Relaxed structures: ScPtNiGa

In ScPtNiGa, every Sc atom was replaced by Zr or Hf. Each began in the structure of ScPtNiGa, and the atoms and the lattice relaxed within its symmetry.

ScPtNiGa (P-6m2), relaxed in LDA (VASP):
{"group": "P-6m2", "cell": {"a": 4.108, "c": 8.251}, "sites": [["Ga", "2i", "2/3", "1/3", 0.2726], ["Ni", "2g", 0, 0, 0.3423], ["Pt", "2h", "1/3", "2/3", 0.1688], ["Sc", "1a", 0, 0, 0], ["Sc", "1d", "1/3", "2/3", 0.5]]}

ScPtNiGa (P-6m2), relaxed in r2SCAN+SOC (our DFT code):
{"group": "P-6m2", "cell": {"a": 4.161, "c": 8.374}, "sites": [["Ga", "2i", "2/3", "1/3", 0.2684], ["Ni", "2g", 0, 0, 0.3409], ["Pt", "2h", "1/3", "2/3", 0.1694], ["Sc", "1a", 0, 0, 0], ["Sc", "1d", "1/3", "2/3", 0.5]]}

ScPtNiGa (P-6m2), relaxed in TM (VASP):
{"group": "P-6m2", "cell": {"a": 4.162, "c": 8.314}, "sites": [["Ga", "2i", "2/3", "1/3", 0.2687], ["Ni", "2g", 0, 0, 0.3401], ["Pt", "2h", "1/3", "2/3", 0.1695], ["Sc", "1a", 0, 0, 0], ["Sc", "1d", "1/3", "2/3", 0.5]]}

ScPtNiGa (P-6m2), relaxed in HISS (our DFT code):
{"group": "P-6m2", "cell": {"a": 4.152, "c": 8.412}, "sites": [["Ga", "2i", "2/3", "1/3", 0.2672], ["Ni", "2g", 0, 0, 0.3367], ["Pt", "2h", "1/3", "2/3", 0.1706], ["Sc", "1a", 0, 0, 0], ["Sc", "1d", "1/3", "2/3", 0.5]]}

ScPtNiGa (P-6m2), relaxed in HSE06 (our DFT code):
{"group": "P-6m2", "cell": {"a": 4.169, "c": 8.406}, "sites": [["Ga", "2i", "2/3", "1/3", 0.267], ["Ni", "2g", 0, 0, 0.3389], ["Pt", "2h", "1/3", "2/3", 0.1701], ["Sc", "1a", 0, 0, 0], ["Sc", "1d", "1/3", "2/3", 0.5]]}

ZrPtNiGa (P-6m2), relaxed in PBEsol (our DFT code):
{"group": "P-6m2", "cell": {"a": 4.164, "c": 8.333}, "sites": [["Ga", "2i", "2/3", "1/3", 0.2721], ["Ni", "2g", 0, 0, 0.3412], ["Pt", "2h", "1/3", "2/3", 0.1676], ["Zr", "1a", 0, 0, 0], ["Zr", "1d", "1/3", "2/3", 0.5]]}

ZrPtNiGa (P-6m2), relaxed in r2SCAN+SOC (our DFT code):
{"group": "P-6m2", "cell": {"a": 4.178, "c": 8.403}, "sites": [["Ga", "2i", "2/3", "1/3", 0.2697], ["Ni", "2g", 0, 0, 0.3407], ["Pt", "2h", "1/3", "2/3", 0.1681], ["Zr", "1a", 0, 0, 0], ["Zr", "1d", "1/3", "2/3", 0.5]]}

ZrPtNiGa (P-6m2), relaxed in HSE06 (our DFT code):
{"group": "P-6m2", "cell": {"a": 4.18, "c": 8.393}, "sites": [["Ga", "2i", "2/3", "1/3", 0.2681], ["Ni", "2g", 0, 0, 0.3392], ["Pt", "2h", "1/3", "2/3", 0.1685], ["Zr", "1a", 0, 0, 0], ["Zr", "1d", "1/3", "2/3", 0.5]]}

HfPtNiGa (P-6m2), relaxed in PBEsol (our DFT code):
{"group": "P-6m2", "cell": {"a": 4.147, "c": 8.298}, "sites": [["Ga", "2i", "2/3", "1/3", 0.2751], ["Hf", "1a", 0, 0, 0], ["Hf", "1d", "1/3", "2/3", 0.5], ["Ni", "2g", 0, 0, 0.3423], ["Pt", "2h", "1/3", "2/3", 0.1673]]}

HfPtNiGa (P-6m2), relaxed in LDA (VASP):
{"group": "P-6m2", "cell": {"a": 4.11, "c": 8.235}, "sites": [["Ga", "2i", "2/3", "1/3", 0.2772], ["Hf", "1a", 0, 0, 0], ["Hf", "1d", "1/3", "2/3", 0.5], ["Ni", "2g", 0, 0, 0.343], ["Pt", "2h", "1/3", "2/3", 0.1672]]}

HfPtNiGa (P-6m2), relaxed in r2SCAN+SOC (our DFT code):
{"group": "P-6m2", "cell": {"a": 4.158, "c": 8.347}, "sites": [["Ga", "2i", "2/3", "1/3", 0.2726], ["Hf", "1a", 0, 0, 0], ["Hf", "1d", "1/3", "2/3", 0.5], ["Ni", "2g", 0, 0, 0.3423], ["Pt", "2h", "1/3", "2/3", 0.1677]]}

HfPtNiGa (P-6m2), relaxed in TM (VASP):
{"group": "P-6m2", "cell": {"a": 4.149, "c": 8.279}, "sites": [["Ga", "2i", "2/3", "1/3", 0.2773], ["Hf", "1a", 0, 0, 0], ["Hf", "1d", "1/3", "2/3", 0.5], ["Ni", "2g", 0, 0, 0.3414], ["Pt", "2h", "1/3", "2/3", 0.1673]]}

HfPtNiGa (P-6m2), relaxed in HISS (our DFT code):
{"group": "P-6m2", "cell": {"a": 4.149, "c": 8.352}, "sites": [["Ga", "2i", "2/3", "1/3", 0.2687], ["Hf", "1a", 0, 0, 0], ["Hf", "1d", "1/3", "2/3", 0.5], ["Ni", "2g", 0, 0, 0.3395], ["Pt", "2h", "1/3", "2/3", 0.169]]}

HfPtNiGa (P-6m2), relaxed in HSE06 (our DFT code):
{"group": "P-6m2", "cell": {"a": 4.166, "c": 8.368}, "sites": [["Ga", "2i", "2/3", "1/3", 0.2695], ["Hf", "1a", 0, 0, 0], ["Hf", "1d", "1/3", "2/3", 0.5], ["Ni", "2g", 0, 0, 0.3404], ["Pt", "2h", "1/3", "2/3", 0.1686]]}
